Crystal record: Nb3VB4 (Cm)

This crystal was derived from NbB (Cmcm) by replacing 25% of the Nb by V in an ordered pattern.

The geometry is from r2SCAN (VASP, 520 eV cutoff) under symmetry constraints. Single-point runs followed with RPA@r2SCAN (VASP). Values from the machine-learned potential PET-MAD-S 1.6 follow a separate relaxation.

Computing times, on virtual CPUs of a shared Intel Xeon server
Method | k-points | One run
r2SCAN (VASP) | 9×9×9 | not given
r2SCAN (GPAW) | 9×9×9 | 3 min on 8 CPUs
r2SCAN-L (VASP) | 9×9×9 | not given
RPA@r2SCAN (VASP) | n/a | not given
PET-MAD-S 1.6 | n/a | under 1 s on 1 CPU
One run is the wall time to compute the 8-atom cell from scratch, at fixed geometry with those k-points, plus any analysis of its bands, orbitals and charges, which differs between methods. The RPA's time for a cell covers about twenty starts of its program, on the primitive cell and several k-meshes, which count as one run.

The RPA's numerical error is about 5 meV per atom in a crystal with a clear gap and 15 in one without, or at times three times that, so it doesn't resolve smaller differences. The density of states is a broadened average over interpolated bands, and can be 20% or more from the value at the Fermi level itself.

Formation energy (eV/atom): r2SCAN gives −0.823, RPA@r2SCAN gives −0.798, PET-MAD-S 1.6 gives −0.827
Volume per atom (Å³): r2SCAN gives 10.86, PET-MAD-S 1.6 gives 10.90
Bulk modulus (GPa): PET-MAD-S 1.6 gives 229
Density of states within 0.4 eV of E_F (states/eV per atom): r2SCAN gives 0.27

It has no band gap in r2SCAN, and the states at the Fermi level are mainly Nb d and V d.

At 0 K, PET-MAD-S 1.6 finds no imaginary vibration in a supercell of 64 atoms. Its r2SCAN energy of mixing from NbB and VB in the Cmcm structure is +45 meV/atom. In RPA@r2SCAN (VASP), at the r2SCAN geometry, this crystal's energy of mixing from NbB and VB in the Cmcm structure is 41.7 meV/atom.

The crystal is monoclinic (Cm). Its primitive cell in extended XYZ format, in Å:
8
Lattice="3.243 0.0002 3.1166 -3.243 -0.0002 3.1166 1.6213 -4.2997 0" pbc="T T T"
B -1.642 -0.491 3.896
B 1.644 -0.477 3.896
B 3.242 -3.781 2.332
B -0.001 -3.782 2.342
V 1.622 -3.087 0.779
Nb 1.62 -3.045 3.896
Nb 0 -1.268 5.456
Nb 0 -1.268 2.335